Relaxed structures: Hf5Ta2C7

One point defect at a time was put into Hf5Ta2C7: C vacancy (next to 3 Hf and 3 Ta); Hf-on-Ta antisite; B interstitial. The perfect cell has 28 atoms. Its lattice was held, and the atoms relaxed.

A neutral C vacancy (next to 3 Hf and 3 Ta) in Hf5Ta2C7 (P-1), 28-atom cell, relaxed in r2SCAN:
27
Lattice="-5.3803 1.618 -0.0012 0 6.472 0 0.976 -3.236 -9.675" pbc="T T T"
Hf -4.327 3.192 -9.666
Hf -4.375 0.049 -9.644
C -2.886 -1.623 -9.011
C -2.916 1.619 -9.009
Ta -1.476 -0.002 -8.306
Ta -1.526 3.236 -8.194
C -0.06 -1.624 -7.639
C -0.061 1.63 -7.648
Hf -3.949 1.608 -6.914
Hf -3.962 4.866 -6.939
C -2.441 0.001 -6.272
C -2.43 3.235 -6.294
Hf -0.984 1.615 -5.52
Hf -0.983 4.858 -5.521
C 0.473 0.001 -4.816
C 0.488 3.234 -4.839
Hf -3.408 3.242 -4.174
Hf -3.396 -0.008 -4.138
C -1.962 1.609 -3.396
C -1.961 4.858 -3.399
Hf -0.439 -0.002 -2.803
Hf -0.48 3.239 -2.742
C -4.32 3.236 -2.037
C -4.327 6.476 -2.033
Ta -2.991 1.688 -1.414
Ta -2.956 4.775 -1.427
C -1.515 3.239 -0.673

A neutral C vacancy (next to 3 Hf and 3 Ta) in Hf5Ta2C7 (P-1), 28-atom cell, relaxed in PBEsol (doubtful: it relaxed to a cell whose proportions differ from the given one's by over 8%):
27
Lattice="-5.3457 1.6077 -0.0019 0 6.4306 0 0.9686 -3.2153 -9.6155" pbc="T T T"
Hf -4.349 0.045 -9.586
Hf -4.304 3.173 -9.607
C -2.869 -1.613 -8.956
C -2.898 1.608 -8.955
Ta -1.467 -0.001 -8.257
Ta -1.515 3.216 -8.15
C -0.06 -1.614 -7.592
C -0.059 1.62 -7.6
Hf -3.925 1.599 -6.874
Hf -3.935 4.833 -6.898
C -2.417 3.215 -6.252
C -2.427 0.001 -6.232
Hf -0.98 1.605 -5.487
Hf -0.978 4.826 -5.487
C 0.47 0.001 -4.786
C 0.484 3.214 -4.809
Hf -3.375 -0.007 -4.115
Hf -3.386 3.221 -4.148
C -1.949 1.599 -3.376
C -1.949 4.827 -3.38
Hf -0.437 -0.002 -2.783
Hf -0.477 3.217 -2.723
C -4.296 3.215 -2.025
C -4.302 6.434 -2.021
Ta -2.969 1.674 -1.402
Ta -2.936 4.75 -1.416
C -1.504 3.218 -0.67

A neutral Hf-on-Ta antisite in Hf5Ta2C7 (P-1), 28-atom cell, relaxed in r2SCAN:
28
Lattice="-5.3803 1.618 -0.0012 0 6.472 0 0.976 -3.236 -9.675" pbc="T T T"
Hf -4.392 -0.002 -9.671
Hf -4.4 3.239 -9.673
C -2.885 -1.62 -8.994
C -2.895 1.619 -8.966
Ta -1.478 -0.001 -8.29
Ta -1.479 3.237 -8.292
C -0.053 -1.618 -7.634
C -0.054 1.618 -7.631
Hf -3.933 1.619 -6.92
Hf -3.93 4.853 -6.927
C -2.439 0.001 -6.271
C -2.438 3.236 -6.272
Hf -0.987 1.619 -5.526
Hf -0.984 4.853 -5.532
C 0.486 0.001 -4.842
C 0.487 3.235 -4.843
Hf -3.422 0 -4.154
Hf -3.422 3.236 -4.152
C -1.969 1.62 -3.411
C -1.951 4.852 -3.45
Hf -0.485 0 -2.755
Hf -0.478 3.235 -2.751
C -4.369 3.207 -2.05
C -4.37 6.5 -2.05
Ta -2.926 1.617 -1.387
Hf -2.922 4.854 -1.379
C -1.497 3.21 -0.66
C -1.499 6.497 -0.659

A neutral Hf-on-Ta antisite in Hf5Ta2C7 (P-1), 28-atom cell, relaxed in PBEsol (doubtful: it relaxed to a cell whose proportions differ from the given one's by over 8%):
28
Lattice="-5.3457 1.6077 -0.0019 0 6.4306 0 0.9686 -3.2153 -9.6155" pbc="T T T"
Hf -4.363 -0.002 -9.612
Hf -4.372 3.218 -9.614
C -2.87 -1.609 -8.939
C -2.879 1.609 -8.912
Ta -1.47 -0.001 -8.239
Ta -1.47 3.217 -8.241
C -0.051 -1.608 -7.587
C -0.053 1.608 -7.583
Hf -3.911 1.609 -6.879
Hf -3.907 4.822 -6.887
C -2.425 0.001 -6.231
C -2.424 3.215 -6.231
Hf -0.983 1.609 -5.491
Hf -0.98 4.822 -5.498
C 0.481 0.001 -4.811
C 0.483 3.214 -4.814
Hf -3.4 0 -4.13
Hf -3.399 3.215 -4.128
C -1.956 1.609 -3.393
C -1.939 4.821 -3.429
Hf -0.482 0 -2.737
Hf -0.473 3.214 -2.733
C -4.342 3.188 -2.039
C -4.342 6.457 -2.038
Ta -2.906 1.607 -1.378
Hf -2.903 4.823 -1.371
C -1.487 3.19 -0.656
C -1.488 6.455 -0.656

A neutral B interstitial in Hf5Ta2C7 (P-1), 28-atom cell, relaxed in r2SCAN:
29
Lattice="-5.3803 1.618 -0.0012 0 6.472 0 0.976 -3.236 -9.675" pbc="T T T"
C -2.913 -1.619 -9.043
C -2.915 1.616 -9.042
Ta -1.484 3.222 -8.377
Ta -1.48 0.006 -8.334
C -0.111 -1.624 -7.654
C -0.144 1.626 -7.719
Hf -3.978 1.55 -7.077
Hf -3.972 4.915 -7.075
C -2.484 -0.02 -6.302
C -2.667 3.249 -6.142
Hf -1.154 1.628 -5.581
B -4.271 3.234 -5.584
Hf -1.04 4.861 -5.569
C -4.821 1.79 -4.912
C -4.816 4.676 -4.908
Hf -3.398 -0.004 -4.154
Hf -3.215 3.249 -3.787
C -1.917 1.579 -3.404
C -1.878 4.896 -3.431
Hf -0.45 0.011 -2.745
Hf -0.401 3.229 -2.718
C -4.322 6.474 -2.063
C -4.346 3.234 -1.976
Ta -2.918 1.586 -1.325
Ta -2.911 4.884 -1.32
C -1.496 3.237 -0.685
C -1.501 6.471 -0.681
Hf -0.022 1.618 -0.037
Hf -0.015 4.854 -0.029

A neutral B interstitial in Hf5Ta2C7 (P-1), 28-atom cell, relaxed in PBEsol (doubtful: it relaxed to a cell whose proportions differ from the given one's by over 8%):
29
Lattice="-5.3457 1.6077 -0.0019 0 6.4306 0 0.9686 -3.2153 -9.6155" pbc="T T T"
C -2.894 -1.607 -8.986
C -2.895 1.604 -8.987
Ta -1.475 0.005 -8.281
Ta -1.482 3.204 -8.312
C -0.133 1.616 -7.655
C -0.113 -1.615 -7.609
Hf -3.952 1.532 -7.036
Hf -3.946 4.89 -7.034
C -2.47 -0.021 -6.263
C -2.654 3.229 -6.115
B -4.259 3.213 -5.573
Hf -1.158 1.618 -5.539
Hf -1.027 4.83 -5.526
C -4.794 1.778 -4.884
C -4.787 4.647 -4.88
Hf -3.381 -0.005 -4.131
Hf -3.203 3.229 -3.777
C -1.905 1.569 -3.38
C -1.868 4.865 -3.403
Hf -0.44 0.01 -2.726
Hf -0.4 3.209 -2.703
C -4.313 3.213 -1.963
C -4.293 6.433 -2.048
Ta -2.893 1.576 -1.323
Ta -2.886 4.852 -1.32
C -1.485 3.217 -0.681
C -1.487 6.428 -0.675
Hf -0.022 1.608 -0.035
Hf -0.01 4.824 -0.026
